Relaxed structures: Cu4GaGe

One point defect at a time was put into Cu4GaGe: Ga-on-Cu antisite (next to 7 Cu, 4 Ga and 1 Ge); Ga vacancy. The perfect cell has 24 atoms. Its lattice was held, and the atoms relaxed.

Cu4GaGe (C2/m), relaxed in r2SCAN:
{"group": "C2/m", "cell": {"a": 6.323, "b": 15.532, "c": 4.232, "beta": 132.02}, "sites": [["Cu", "8j", 0.1682, 0.4157, 0.9183], ["Cu", "8j", 0.1844, 0.1624, 0.4339], ["Ga", "4i", 0.1844, 0, 0.4344], ["Ge", "4e", 0.25, 0.25, 0]]}

Cu4GaGe (C2/m), relaxed in PBEsol:
{"group": "C2/m", "cell": {"a": 6.291, "b": 15.479, "c": 4.23, "beta": 132.24}, "sites": [["Cu", "8j", 0.1695, 0.0843, 0.9197], ["Cu", "8j", 0.1859, 0.3375, 0.4354], ["Ga", "4i", 0.186, 0.5, 0.4361], ["Ge", "4e", 0.25, 0.25, 0]]}

A neutral Ga-on-Cu antisite (next to 7 Cu, 4 Ga and 1 Ge) in Cu4GaGe (C2/m), 24-atom cell, relaxed in r2SCAN:
24
Lattice="4.2322 0 -4.6977 4.2322 0 4.6977 -2.1161 -7.7658 -2.3489" pbc="T T T"
Cu 2.111 -6.373 -5.055
Ge -0.02 -7.663 -4.578
Ge 4.25 -7.666 -4.591
Ge 4.219 -0.248 -4.444
Cu 4.225 -5.19 -4.334
Cu 4.235 -2.659 -4.311
Cu 2.118 -5.203 -2.754
Cu 2.113 -2.488 -2.75
Cu -0.002 -6.448 -2.077
Cu 4.241 -6.449 -2.066
Ga 0.038 -3.836 -2.057
Cu 4.253 -1.315 -2.06
Ga 4.201 -3.854 -2.042
Cu 2.118 -6.338 -0.414
Ga 2.119 -3.823 -0.404
Cu 6.343 -1.394 -0.378
Cu 2.116 -1.36 -0.338
Ga 6.341 -3.861 -0.248
Ge 4.24 -0.095 0.103
Cu 4.237 -5.167 0.363
Cu 4.226 -2.581 0.378
Ga 2.119 -5.294 1.893
Cu 2.124 -2.602 1.952
Cu 4.215 -1.282 2.631

A neutral Ga-on-Cu antisite (next to 7 Cu, 4 Ga and 1 Ge) in Cu4GaGe (C2/m), 24-atom cell, relaxed in PBEsol:
24
Lattice="4.2296 0 -4.6574 4.2296 0 4.6574 -2.1148 -7.7396 -2.3287" pbc="T T T"
Cu 2.11 -6.366 -4.99
Ge -0.027 -7.656 -4.558
Ge 4.254 -7.663 -4.578
Ge 4.214 -0.23 -4.433
Cu 4.22 -5.176 -4.306
Cu 4.233 -2.645 -4.282
Cu 2.117 -5.187 -2.724
Cu 2.112 -2.479 -2.716
Cu -0.002 -6.418 -2.057
Cu 4.237 -6.419 -2.046
Ga 0.043 -3.825 -2.043
Ga 4.193 -3.84 -2.029
Cu 4.25 -1.317 -2.048
Cu 2.117 -6.328 -0.392
Ga 2.119 -3.81 -0.391
Cu 6.333 -1.381 -0.353
Cu 2.119 -1.347 -0.308
Ga 6.337 -3.848 -0.242
Ge 4.239 -0.065 0.063
Cu 4.237 -5.154 0.351
Cu 4.223 -2.566 0.372
Ga 2.117 -5.275 1.887
Cu 2.123 -2.594 1.948
Cu 4.214 -1.287 2.614

A neutral Ga vacancy in Cu4GaGe (C2/m), 24-atom cell, relaxed in r2SCAN:
23
Lattice="4.2322 0 -4.6977 4.2322 0 4.6977 -2.1161 -7.7658 -2.3489" pbc="T T T"
Cu 2.099 -6.356 -5.138
Ge 4.284 -7.504 -4.451
Ge 4.284 -0.256 -4.451
Ge -0.071 -7.541 -4.421
Cu 4.227 -5.105 -4.263
Cu 4.227 -2.655 -4.263
Cu 2.096 -5.229 -2.864
Cu 2.096 -2.532 -2.863
Cu -0.022 -6.414 -2.048
Cu 4.214 -6.44 -2.035
Cu 4.214 -1.321 -2.035
Ga 0.175 -3.88 -1.888
Ga 4.029 -3.88 -1.897
Cu 2.105 -6.109 -0.494
Cu 2.105 -1.651 -0.494
Ga 6.335 -3.88 -0.413
Cu 6.332 -1.404 -0.44
Ge 4.161 -0.22 0.276
Cu 4.207 -5.112 0.412
Cu 4.207 -2.649 0.412
Cu 2.101 -5.127 1.892
Cu 2.101 -2.633 1.892
Cu 4.211 -1.346 2.65

A neutral Ga vacancy in Cu4GaGe (C2/m), 24-atom cell, relaxed in PBEsol:
23
Lattice="4.2296 0 -4.6574 4.2296 0 4.6574 -2.1148 -7.7396 -2.3287" pbc="T T T"
Cu 2.097 -6.339 -5.068
Ge 4.271 -7.522 -4.457
Ge 4.271 -0.213 -4.457
Ge -0.065 -7.558 -4.436
Cu 4.224 -5.099 -4.226
Cu 4.224 -2.636 -4.226
Cu 2.096 -5.222 -2.822
Cu 2.096 -2.512 -2.822
Cu -0.028 -6.384 -2.031
Cu 4.219 -6.41 -2.022
Cu 4.219 -1.325 -2.022
Ga 0.193 -3.867 -1.862
Ga 4.016 -3.867 -1.875
Cu 2.103 -6.106 -0.46
Cu 2.103 -1.629 -0.46
Ga 6.332 -3.867 -0.398
Cu 6.326 -1.396 -0.41
Ge 4.165 -0.177 0.221
Cu 4.205 -5.104 0.414
Cu 4.205 -2.631 0.414
Cu 2.099 -5.115 1.887
Cu 2.099 -2.619 1.887
Cu 4.202 -1.351 2.626
